Relaxed structures: ScTaO4

In ScTaO4, every Sc atom was replaced by Al, Ti or V. Each began in the structure of ScTaO4, and the atoms and the lattice relaxed within its symmetry.

AlTaO4 (Pnc2), relaxed in PBEsol:
{"group": "Pnc2", "cell": {"a": 4.84, "b": 4.588, "c": 5.457}, "sites": [["Al", "2b", 0.5, 0, 0.9131], ["O", "4c", 0.1794, 0.7163, 0.3683], ["O", "4c", 0.3282, 0.2341, 0.6428], ["Ta", "2a", 0, 0, 0.5648]]}

TiTaO4 (Pnc2), held on the lattice of ScTaO4, spin-polarized, relaxed in PBEsol:
{"group": "Pnc2", "cell": {"a": 5.125, "b": 4.772, "c": 5.665}, "sites": [["O", "4c", 0.1579, 0.7261, 0.3786], ["O", "4c", 0.3307, 0.2198, 0.6204], ["Ta", "2a", 0, 0, 0.5957], ["Ti", "2b", 0.5, 0, 0.9063]]}
